Relaxed structures: Al3PAsSb

The amount of Si in Al3PAsSb was varied, by putting it in place of one Al atom (next to 3 As and 1 Sb) in cells of 54, 24 and 12 atoms. In each cell the atoms and the lattice relaxed.

Al3PAsSb (P3m1), relaxed in LDA (SIESTA):
{"group": "P3m1", "cell": {"a": 4.054, "c": 9.965}, "sites": [["Al", "1a", 0, 0, 0.6882], ["Al", "1b", "1/3", "2/3", 0.9941], ["Al", "1c", "2/3", "1/3", 0.3191], ["As", "1b", "1/3", "2/3", 0.2401], ["P", "1a", 0, 0, 0.9251], ["Sb", "1c", "2/3", "1/3", 0.5834]]}

Si substituting for Al (next to 3 As and 1 Sb) in Al3PAsSb (P3m1), 3.7% Si, relaxed in r2SCAN (VASP):
{"group": "R3m", "cell": {"a": 12.223, "c": 30.066}, "sites": [["Al", "3a", 0, 0, 0.3284], ["Al", "3a", 0, 0, 0.6617], ["Al", "9b", 0.1103, 0.2205, 0.8863], ["Al", "9b", 0.1108, 0.5554, 0.8869], ["Al", "9b", 0.111, 0.2219, 0.5535], ["Al", "9b", 0.2212, 0.4424, 0.7851], ["Al", "9b", 0.2217, 0.1108, 0.4521], ["Al", "9b", 0.2218, 0.1109, 0.7852], ["Al", "18c", 0.0005, 0.3322, 0.662], ["As", "9b", 0.109, 0.218, 0.9691], ["As", "9b", 0.1109, 0.2218, 0.6353], ["As", "9b", 0.111, 0.222, 0.3021], ["P", "9b", 0.2221, 0.4442, 0.5305], ["P", "9b", 0.2222, 0.1111, 0.5307], ["P", "9b", 0.2222, 0.1111, 0.1974], ["Sb", "3a", 0, 0, 0.0827], ["Sb", "3a", 0, 0, 0.4166], ["Sb", "3a", 0, 0, 0.7498], ["Sb", "18c", 0, 0.3328, 0.4167], ["Si", "3a", 0, 0, 0.9955]]}

Si substituting for Al (next to 3 As and 1 Sb) in Al3PAsSb (P3m1), 3.7% Si, relaxed in PBEsol (VASP):
{"group": "R3m", "cell": {"a": 12.213, "c": 30.035}, "sites": [["Al", "3a", 0, 0, 0.6617], ["Al", "3a", 0, 0, 0.995], ["Al", "9b", 0.1103, 0.2206, 0.2195], ["Al", "9b", 0.1108, 0.5554, 0.2201], ["Al", "9b", 0.111, 0.2219, 0.8866], ["Al", "9b", 0.2212, 0.4424, 0.1185], ["Al", "9b", 0.2216, 0.1108, 0.7856], ["Al", "9b", 0.2217, 0.1109, 0.1186], ["Al", "18c", 0.0005, 0.3322, 0.9954], ["As", "9b", 0.1089, 0.2178, 0.3025], ["As", "9b", 0.1109, 0.2218, 0.9686], ["As", "9b", 0.111, 0.2219, 0.6354], ["P", "9b", 0.2221, 0.4441, 0.864], ["P", "9b", 0.2221, 0.1111, 0.531], ["P", "9b", 0.2222, 0.1111, 0.8643], ["Sb", "3a", 0, 0, 0.0831], ["Sb", "3a", 0, 0, 0.4158], ["Sb", "3a", 0, 0, 0.7498], ["Sb", "18c", 0, 0.3327, 0.75], ["Si", "3a", 0, 0, 0.3288]]}

Si substituting for Al (next to 3 As and 1 Sb) in Al3PAsSb (P3m1), 3.7% Si, relaxed in LDA (SIESTA):
{"group": "R3m", "cell": {"a": 12.149, "c": 29.845}, "sites": [["Al", "3a", 0, 0, 0.3286], ["Al", "3a", 0, 0, 0.6619], ["Al", "9b", 0.1103, 0.2206, 0.8862], ["Al", "9b", 0.1108, 0.5554, 0.8868], ["Al", "9b", 0.1109, 0.2219, 0.5533], ["Al", "9b", 0.2211, 0.4423, 0.7849], ["Al", "9b", 0.2216, 0.1108, 0.452], ["Al", "9b", 0.2218, 0.1109, 0.785], ["Al", "18c", 0.0005, 0.3321, 0.6622], ["As", "9b", 0.1093, 0.2186, 0.9692], ["As", "9b", 0.1109, 0.2218, 0.6353], ["As", "9b", 0.111, 0.2219, 0.3021], ["P", "9b", 0.222, 0.4441, 0.5306], ["P", "9b", 0.2221, 0.1111, 0.1975], ["P", "9b", 0.2222, 0.1111, 0.5308], ["Sb", "3a", 0, 0, 0.0829], ["Sb", "3a", 0, 0, 0.4166], ["Sb", "3a", 0, 0, 0.7498], ["Sb", "18c", 0, 0.3327, 0.4167], ["Si", "3a", 0, 0, 0.9957]]}

Si substituting for Al (next to 3 As and 1 Sb) in Al3PAsSb (P3m1), 8.33% Si, spin-polarized, relaxed in r2SCAN (VASP):
{"group": "P3m1", "cell": {"a": 8.168, "c": 9.972}, "sites": [["Al", "1b", "1/3", "2/3", 0.9923], ["Al", "1c", "2/3", "1/3", 0.6921], ["Al", "3d", 0.0019, 0.501, 0.3192], ["Al", "3d", 0.167, 0.3339, 0.6871], ["Al", "3d", 0.3318, 0.1659, 0.994], ["As", "1b", "1/3", "2/3", 0.2391], ["As", "3d", 0.332, 0.166, 0.2421], ["P", "1c", "2/3", "1/3", 0.9297], ["P", "3d", 0.166, 0.332, 0.9245], ["Sb", "1a", 0, 0, 0.5781], ["Sb", "3d", 0.5008, 0.0016, 0.584], ["Si", "1a", 0, 0, 0.3157]]}

Si substituting for Al (next to 3 As and 1 Sb) in Al3PAsSb (P3m1), 8.33% Si, spin-polarized, relaxed in PBEsol (VASP):
{"group": "P3m1", "cell": {"a": 8.159, "c": 9.953}, "sites": [["Al", "1b", "1/3", "2/3", 0.9912], ["Al", "1c", "2/3", "1/3", 0.6933], ["Al", "3d", 0.0021, 0.5011, 0.3191], ["Al", "3d", 0.1669, 0.3338, 0.6872], ["Al", "3d", 0.3315, 0.1657, 0.9934], ["As", "1b", "1/3", "2/3", 0.2387], ["As", "3d", 0.3308, 0.1654, 0.2422], ["P", "1c", "2/3", "1/3", 0.9314], ["P", "3d", 0.166, 0.332, 0.9249], ["Sb", "1a", 0, 0, 0.5774], ["Sb", "3d", 0.501, 0.002, 0.5839], ["Si", "1a", 0, 0, 0.316]]}

Si substituting for Al (next to 3 As and 1 Sb) in Al3PAsSb (P3m1), 8.33% Si, spin-polarized, relaxed in LDA (SIESTA):
{"group": "P3m1", "cell": {"a": 8.117, "c": 9.889}, "sites": [["Al", "1b", "1/3", "2/3", 0.9914], ["Al", "1c", "2/3", "1/3", 0.6922], ["Al", "3d", 0.0024, 0.5012, 0.3198], ["Al", "3d", 0.167, 0.334, 0.6865], ["Al", "3d", 0.3315, 0.1658, 0.9931], ["As", "1b", "1/3", "2/3", 0.2391], ["As", "3d", 0.3321, 0.166, 0.2422], ["P", "1c", "2/3", "1/3", 0.9307], ["P", "3d", 0.166, 0.3321, 0.9246], ["Sb", "1a", 0, 0, 0.5786], ["Sb", "3d", 0.5009, 0.0018, 0.5844], ["Si", "1a", 0, 0, 0.3163]]}

Si substituting for Al (next to 3 As and 1 Sb) in Al3PAsSb (P3m1), 16.7% Si, relaxed in r2SCAN (VASP):
12
Lattice="2.0606 -3.569 0 -4.1212 0 0 0 0 -19.627" pbc="T T T"
P 0 -2.379 -18.993
Al 0 -2.379 -16.62
Sb -2.061 -1.19 -15.586
Al -2.061 -1.19 -12.927
As 0 0 -12.158
Al 0 0 -9.7
P 0 -2.379 -9.015
Al 0 -2.379 -6.652
Sb -2.061 -1.19 -5.628
Si -2.061 -1.19 -3.043
As 0 0 -2.505
Al 0 0 -0.027

Si substituting for Al (next to 3 As and 1 Sb) in Al3PAsSb (P3m1), 16.7% Si, relaxed in PBEsol (VASP):
12
Lattice="2.0576 -3.5638 0 -4.1152 0 0 0 0 -19.5925" pbc="T T T"
P 0 -2.376 -18.968
Al 0 -2.376 -16.594
Sb -2.058 -1.188 -15.557
Al -2.058 -1.188 -12.902
As 0 0 -12.135
Al 0 0 -9.674
P 0 -2.376 -9.008
Al 0 -2.376 -6.649
Sb -2.058 -1.188 -5.618
Si -2.058 -1.188 -3.042
As 0 0 -2.497
Al 0 0 -0.012

Si substituting for Al (next to 3 As and 1 Sb) in Al3PAsSb (P3m1), 16.7% Si, relaxed in LDA (SIESTA):
12
Lattice="2.0475 -3.5464 0 -4.095 0 0 0 0 -19.4699" pbc="T T T"
P 0 -2.364 -18.842
Al 0 -2.364 -16.477
Sb -2.048 -1.182 -15.46
Al -2.048 -1.182 -12.824
As 0 0 -12.065
Al 0 0 -9.617
P 0 -2.364 -8.955
Al 0 -2.364 -6.606
Sb -2.048 -1.182 -5.596
Si -2.048 -1.182 -3.028
As 0 0 -2.476
Al 0 0 -0.006
